Relaxed structures: Pb2AlNbO6

One point defect at a time was put into Pb2AlNbO6: O vacancy (next to 2 Nb); Al vacancy; Pb-on-Al antisite. The perfect cell has 40 atoms. Its lattice was held, and the atoms relaxed.

Pb2AlNbO6 (P4/mmm), relaxed in r2SCAN (VASP):
{"group": "P4/mmm", "cell": {"a": 3.963, "c": 7.824}, "sites": [["Al", "1c", 0.5, 0.5, 0], ["Nb", "1d", 0.5, 0.5, 0.5], ["O", "2e", 0, 0.5, 0.5], ["O", "2f", 0, 0.5, 0], ["O", "2h", 0.5, 0.5, 0.2435], ["Pb", "2g", 0, 0, 0.2147]]}

Pb2AlNbO6 (P4/mmm), relaxed in PBE (CP2K):
{"group": "P4/mmm", "cell": {"a": 3.991, "c": 7.903}, "sites": [["Al", "1c", 0.5, 0.5, 0], ["Nb", "1d", 0.5, 0.5, 0.5], ["O", "2e", 0, 0.5, 0.5], ["O", "2f", 0, 0.5, 0], ["O", "2h", 0.5, 0.5, 0.2474], ["Pb", "2g", 0, 0, 0.2181]]}

A neutral O vacancy (next to 2 Nb) in Pb2AlNbO6 (P4/mmm), 40-atom cell, spin-polarized, relaxed in LDA (Quantum ESPRESSO):
{"group": "Immm", "cell": {"a": 7.818, "b": 7.818, "c": 15.434}, "sites": [["Al", "8l", 0, 0.2511, 0.2494], ["Nb", "4g", 0, 0.2541, 0], ["Nb", "4h", 0, 0.2501, 0.5], ["O", "2b", 0, 0.5, 0.5], ["O", "2c", 0, 0, 0.5], ["O", "2d", 0, 0.5, 0], ["O", "4i", 0, 0, 0.2518], ["O", "4j", 0, 0.5, 0.2446], ["O", "8k", 0.25, 0.25, 0.25], ["O", "8l", 0, 0.2386, 0.1259], ["O", "8l", 0, 0.2524, 0.3721], ["O", "8n", 0.2484, 0.2446, 0], ["Pb", "8m", 0.2441, 0, 0.3565], ["Pb", "8m", 0.2498, 0, 0.1382]]}

A neutral Al vacancy in Pb2AlNbO6 (P4/mmm), 40-atom cell, relaxed in LDA (Quantum ESPRESSO):
{"group": "I4/mmm", "cell": {"a": 7.818, "c": 15.434}, "sites": [["Al", "2a", 0, 0, 0], ["Al", "4c", 0, 0.5, 0], ["Nb", "4d", 0, 0.5, 0.25], ["Nb", "4e", 0, 0, 0.2374], ["O", "4e", 0, 0, 0.1176], ["O", "4e", 0, 0, 0.3695], ["O", "8g", 0, 0.5, 0.1234], ["O", "8i", 0, 0.2502, 0], ["O", "8j", 0, 0.2674, 0.5], ["O", "16n", 0, 0.2496, 0.2503], ["Pb", "16m", 0.2253, 0.2253, 0.3961]]}

A neutral Pb-on-Al antisite in Pb2AlNbO6 (P4/mmm), 40-atom cell, spin-polarized, relaxed in LDA (Quantum ESPRESSO):
{"group": "I4/mmm", "cell": {"a": 7.818, "c": 15.434}, "sites": [["Al", "2a", 0, 0, 0], ["Al", "4c", 0, 0.5, 0], ["Nb", "4d", 0, 0.5, 0.25], ["Nb", "4e", 0, 0, 0.2455], ["O", "4e", 0, 0, 0.1179], ["O", "4e", 0, 0, 0.3673], ["O", "8g", 0, 0.5, 0.1227], ["O", "8i", 0, 0.2479, 0], ["O", "8j", 0, 0.267, 0.5], ["O", "16n", 0, 0.2499, 0.2428], ["Pb", "2b", 0, 0, 0.5], ["Pb", "16m", 0.2401, 0.2401, 0.1127]]}

A neutral Pb-on-Al antisite in Pb2AlNbO6 (P4/mmm), 40-atom cell, spin-polarized, relaxed in r2SCAN (VASP):
{"group": "I4/mmm", "cell": {"a": 7.927, "c": 15.648}, "sites": [["Al", "2a", 0, 0, 0], ["Al", "4c", 0, 0.5, 0], ["Nb", "4d", 0, 0.5, 0.25], ["Nb", "4e", 0, 0, 0.2459], ["O", "4e", 0, 0, 0.1167], ["O", "4e", 0, 0, 0.3674], ["O", "8g", 0, 0.5, 0.1218], ["O", "8i", 0, 0.2475, 0], ["O", "8j", 0, 0.2671, 0.5], ["O", "16n", 0, 0.2499, 0.2408], ["Pb", "2b", 0, 0, 0.5], ["Pb", "16m", 0.2383, 0.2383, 0.1113]]}

A neutral Pb-on-Al antisite in Pb2AlNbO6 (P4/mmm), 40-atom cell, spin-polarized, relaxed in PBE (CP2K):
{"group": "I4/mmm", "cell": {"a": 7.982, "c": 15.807}, "sites": [["Al", "2b", 0, 0, 0.5], ["Al", "4c", 0, 0.5, 0], ["Nb", "4d", 0, 0.5, 0.25], ["Nb", "4e", 0, 0, 0.2536], ["O", "4e", 0, 0, 0.1329], ["O", "4e", 0, 0, 0.381], ["O", "8g", 0, 0.5, 0.1238], ["O", "8i", 0, 0.2664, 0], ["O", "8j", 0, 0.248, 0.5], ["O", "16n", 0, 0.2497, 0.256], ["Pb", "2a", 0, 0, 0], ["Pb", "16m", 0.24, 0.24, 0.387]]}
